Relaxed structures: Cd2SiO4

Films of Cd2SiO4 with (001) faces were cut to different thicknesses. Each has the bulk's composition, and bare surfaces. The in-plane lattice was held at the bulk's, and all atoms relaxed.

Cd2SiO4 (Fddd), relaxed in HSE06:
{"group": "Fddd", "origin": 2, "cell": {"a": 6.048, "b": 9.883, "c": 11.807}, "sites": [["Cd", "16f", 0.125, 0.3113, 0.125], ["O", "32h", 0.0298, 0.2717, 0.949], ["Si", "8b", 0.125, 0.125, 0.625]]}

The (001) surface of Cd2SiO4 (Fddd), 5.9 Å film, relaxed in HSE06:
14
Lattice="5.7943 0.004 0 -2.6414 5.1573 0 0 0 17.7168" pbc="T T F"
O 4.36 0.229 6.563
O -1.207 4.932 6.563
Si 2.897 0.002 7.263
Cd 0.215 1.531 7.439
Cd 2.938 3.63 7.439
O 2.616 1.422 8.098
O 0.537 3.739 8.098
O -0.281 1.42 9.619
O 3.434 3.741 9.619
Cd 3.112 1.533 10.278
Cd 0.041 3.628 10.278
Si 0 0 10.454
O 1.463 0.227 11.154
O 1.69 4.934 11.154

The (001) surface of Cd2SiO4 (Fddd), 5.9 Å film, relaxed in PBEsol:
14
Lattice="5.7579 0.0003 0 -2.6281 5.1232 0 0 0 17.7168" pbc="T T F"
O 4.343 0.246 6.538
O -1.214 4.878 6.538
Si 2.879 0 7.251
Cd 0.202 1.524 7.442
Cd 2.928 3.6 7.442
O 2.572 1.425 8.094
O 0.557 3.699 8.094
O -0.306 1.424 9.623
O 3.436 3.699 9.623
Cd 3.081 1.524 10.275
Cd 0.049 3.6 10.275
Si 0 0 10.465
O 1.464 0.246 11.179
O 1.665 4.878 11.179

The (001) surface of Cd2SiO4 (Fddd), 5.9 Å film, relaxed in r2SCAN:
14
Lattice="5.7556 0.008 0 -2.6202 5.1246 0 0 0 17.7168" pbc="T T F"
O 4.329 0.256 6.54
O -1.194 4.877 6.54
Si 2.878 0.004 7.254
Cd 0.201 1.534 7.43
Cd 2.934 3.598 7.43
O 2.57 1.414 8.099
O 0.565 3.718 8.099
O -0.307 1.41 9.618
O 3.443 3.722 9.618
Cd 3.079 1.538 10.287
Cd 0.056 3.594 10.287
Si 0 0 10.463
O 1.452 0.252 11.177
O 1.684 4.881 11.177

The (001) surface of Cd2SiO4 (Fddd), 8.9 Å film, relaxed in HSE06:
21
Lattice="5.7943 0.004 0 -2.6414 5.1573 0 0 0 20.6719" pbc="T T F"
O 4.339 0.232 6.571
O -1.186 4.929 6.571
Si 2.897 0.002 7.315
Cd 0.226 1.537 7.391
Cd 2.927 3.624 7.391
O 2.597 1.414 8.157
O 0.556 3.747 8.157
O -0.374 1.354 9.502
O 3.527 3.807 9.502
Si 0 0 10.336
Cd 3.132 1.631 10.336
Cd 0.021 3.531 10.336
O 1.376 0.285 11.17
O 1.777 4.876 11.17
O 3.08 2.205 12.514
O 0.073 2.957 12.514
Cd 1.264 0.903 13.281
Cd 1.889 4.258 13.281
Si -1.321 2.579 13.357
O 4.927 1.194 14.101
O -1.774 3.967 14.101

The (001) surface of Cd2SiO4 (Fddd), 8.9 Å film, relaxed in PBEsol:
21
Lattice="5.7579 0.0003 0 -2.6281 5.1232 0 0 0 20.6719" pbc="T T F"
O 4.324 0.239 6.546
O -1.194 4.885 6.546
Si 2.879 0 7.304
Cd 0.217 1.534 7.387
Cd 2.913 3.59 7.387
O 2.565 1.418 8.155
O 0.565 3.705 8.155
O -0.384 1.362 9.498
O 3.514 3.761 9.498
Si 0 0 10.336
Cd 3.1 1.624 10.336
Cd 0.03 3.499 10.336
O 1.387 0.28 11.174
O 1.742 4.844 11.174
O 3.039 2.194 12.517
O 0.091 2.93 12.517
Cd 1.266 0.893 13.285
Cd 1.864 4.231 13.285
Si -1.314 2.562 13.368
O 4.891 1.167 14.126
O -1.761 3.956 14.126

The (001) surface of Cd2SiO4 (Fddd), 8.9 Å film, relaxed in r2SCAN:
21
Lattice="5.7556 0.008 0 -2.6202 5.1246 0 0 0 20.6719" pbc="T T F"
O 4.311 0.253 6.544
O -1.176 4.88 6.544
Si 2.878 0.004 7.298
Cd 0.214 1.544 7.374
Cd 2.921 3.589 7.374
O 2.56 1.408 8.15
O 0.575 3.724 8.15
O -0.377 1.352 9.497
O 3.513 3.78 9.497
Si 0 0 10.336
Cd 3.096 1.632 10.336
Cd 0.039 3.5 10.336
O 1.375 0.282 11.175
O 1.76 4.851 11.175
O 3.051 2.212 12.522
O 0.084 2.921 12.522
Cd 1.276 0.895 13.298
Cd 1.859 4.238 13.298
Si -1.31 2.562 13.374
O 4.879 1.181 14.127
O -1.743 3.951 14.127

The (001) surface of Cd2SiO4 (Fddd), 11.8 Å film, relaxed in HSE06:
28
Lattice="5.7943 0.004 0 -2.6414 5.1573 0 0 0 23.627" pbc="T T F"
O 4.34 0.233 6.566
O -1.187 4.929 6.566
Si 2.897 0.002 7.304
Cd 0.223 1.527 7.405
Cd 2.93 3.635 7.405
O 2.599 1.415 8.148
O 0.554 3.746 8.148
O -0.366 1.336 9.517
O 3.519 3.825 9.517
Cd 3.134 1.619 10.304
Cd 0.019 3.542 10.304
Si 0 0 10.389
O 1.377 0.266 11.231
O 1.776 4.896 11.231
O 3.097 2.317 12.396
O 0.056 2.844 12.396
Si -1.321 2.579 13.238
Cd 1.34 0.963 13.323
Cd 1.813 4.198 13.323
O 4.84 1.246 14.11
O -1.687 3.915 14.11
O 1.875 1.168 15.479
O 1.278 3.994 15.479
Cd 4.25 1.056 16.222
Cd -1.097 4.105 16.222
Si 1.576 2.581 16.323
O 0.134 2.35 17.061
O 3.019 2.811 17.061

The (001) surface of Cd2SiO4 (Fddd), 11.8 Å film, relaxed in PBEsol:
28
Lattice="5.7579 0.0003 0 -2.6281 5.1232 0 0 0 23.627" pbc="T T F"
O 4.324 0.24 6.537
O -1.194 4.884 6.537
Si 2.879 0 7.289
Cd 0.213 1.522 7.401
Cd 2.917 3.601 7.401
O 2.566 1.419 8.141
O 0.564 3.705 8.141
O -0.378 1.342 9.513
O 3.508 3.782 9.513
Cd 3.1 1.607 10.298
Cd 0.03 3.517 10.298
Si 0 0 10.391
O 1.387 0.262 11.239
O 1.743 4.861 11.239
O 3.057 2.3 12.388
O 0.073 2.824 12.388
Si -1.314 2.562 13.236
Cd 1.344 0.955 13.329
Cd 1.786 4.169 13.329
O 4.822 1.22 14.114
O -1.692 3.904 14.114
O 1.878 1.143 15.486
O 1.252 3.981 15.486
Cd 4.231 1.04 16.226
Cd -1.101 4.084 16.226
Si 1.565 2.562 16.338
O 0.12 2.322 17.09
O 3.01 2.801 17.09

The (001) surface of Cd2SiO4 (Fddd), 11.8 Å film, relaxed in r2SCAN:
28
Lattice="5.7556 0.008 0 -2.6202 5.1246 0 0 0 23.627" pbc="T T F"
O 4.313 0.252 6.531
O -1.177 4.881 6.531
Si 2.878 0.004 7.278
Cd 0.21 1.533 7.381
Cd 2.925 3.599 7.381
O 2.563 1.409 8.131
O 0.572 3.723 8.131
O -0.368 1.336 9.506
O 3.504 3.797 9.506
Cd 3.096 1.618 10.296
Cd 0.04 3.515 10.296
Si 0 0 10.38
O 1.376 0.264 11.227
O 1.759 4.869 11.227
O 3.069 2.307 12.4
O 0.066 2.826 12.4
Si -1.31 2.562 13.247
Cd 1.35 0.953 13.331
Cd 1.785 4.18 13.331
O 4.814 1.235 14.121
O -1.678 3.898 14.121
O 1.883 1.161 15.496
O 1.253 3.972 15.496
Cd 4.235 1.037 16.246
Cd -1.1 4.096 16.246
Si 1.568 2.566 16.349
O 0.133 2.319 17.096
O 3.002 2.814 17.096

The (001) surface of Cd2SiO4 (Fddd), 14.8 Å film, relaxed in HSE06:
35
Lattice="5.7943 0.004 0 -2.6414 5.1573 0 0 0 26.5821" pbc="T T F"
O 4.339 0.231 6.569
O -1.186 4.93 6.569
Si 2.897 0.002 7.31
Cd 0.225 1.529 7.401
Cd 2.928 3.632 7.401
O 2.6 1.415 8.154
O 0.553 3.746 8.154
O -0.368 1.338 9.511
O 3.52 3.823 9.511
Cd 3.141 1.628 10.314
Cd 0.012 3.533 10.314
Si 0 0 10.376
O 1.377 0.268 11.218
O 1.776 4.893 11.218
O 3.115 2.317 12.413
O 0.038 2.844 12.413
Cd 1.329 0.96 13.291
Si -1.321 2.579 13.291
Cd 1.824 4.201 13.291
O 4.857 1.253 14.169
O -1.704 3.908 14.169
O 1.967 1.233 15.364
O 1.186 3.928 15.364
Si 1.576 2.581 16.206
Cd 4.233 0.962 16.268
Cd -1.08 4.2 16.268
O 0.218 2.297 17.071
O 2.935 2.864 17.071
O 4.29 0.382 18.428
O -1.137 4.779 18.428
Cd 0.319 1.682 19.181
Cd 2.834 3.479 19.181
Si 2.897 0.002 19.272
O 2.443 1.39 20.013
O 0.71 3.772 20.013

The (001) surface of Cd2SiO4 (Fddd), 14.8 Å film, relaxed in PBEsol:
35
Lattice="5.7579 0.0003 0 -2.6281 5.1232 0 0 0 26.5821" pbc="T T F"
O 4.324 0.238 6.538
O -1.194 4.886 6.538
Si 2.879 0 7.294
Cd 0.215 1.525 7.394
Cd 2.915 3.599 7.394
O 2.567 1.419 8.146
O 0.563 3.705 8.146
O -0.38 1.343 9.503
O 3.51 3.78 9.503
Cd 3.108 1.618 10.307
Cd 0.022 3.505 10.307
Si 0 0 10.374
O 1.388 0.265 11.22
O 1.742 4.858 11.22
O 3.077 2.302 12.405
O 0.053 2.822 12.405
Cd 1.328 0.947 13.291
Si -1.314 2.562 13.291
Cd 1.802 4.176 13.291
O 4.837 1.227 14.177
O -1.707 3.897 14.177
O 1.962 1.206 15.362
O 1.167 3.918 15.362
Si 1.565 2.562 16.209
Cd 4.214 0.942 16.275
Cd -1.084 4.181 16.275
O 0.196 2.287 17.079
O 2.934 2.837 17.079
O 4.284 0.37 18.436
O -1.154 4.753 18.436
Cd 0.306 1.674 19.188
Cd 2.824 3.449 19.188
Si 2.879 0 19.288
O 2.431 1.394 20.044
O 0.699 3.73 20.044

The (001) surface of Cd2SiO4 (Fddd), 14.8 Å film, relaxed in r2SCAN:
35
Lattice="5.7556 0.008 0 -2.6202 5.1246 0 0 0 26.5821" pbc="T T F"
O 4.312 0.251 6.526
O -1.176 4.882 6.526
Si 2.878 0.004 7.277
Cd 0.212 1.536 7.369
Cd 2.923 3.597 7.369
O 2.563 1.409 8.13
O 0.572 3.723 8.13
O -0.371 1.337 9.491
O 3.507 3.796 9.491
Cd 3.103 1.627 10.299
Cd 0.032 3.505 10.299
Si 0 0 10.358
O 1.377 0.267 11.205
O 1.759 4.865 11.205
O 3.087 2.306 12.41
O 0.048 2.827 12.41
Cd 1.337 0.945 13.291
Si -1.31 2.562 13.291
Cd 1.798 4.187 13.291
O 4.83 1.241 14.172
O -1.695 3.892 14.172
O 1.958 1.22 15.378
O 1.177 3.913 15.378
Si 1.568 2.566 16.224
Cd 4.219 0.945 16.283
Cd -1.084 4.187 16.283
O 0.209 2.286 17.091
O 2.927 2.846 17.091
O 4.272 0.365 18.452
O -1.136 4.767 18.452
Cd 0.298 1.676 19.213
Cd 2.837 3.456 19.213
Si 2.878 0.004 19.305
O 2.443 1.393 20.056
O 0.692 3.74 20.056
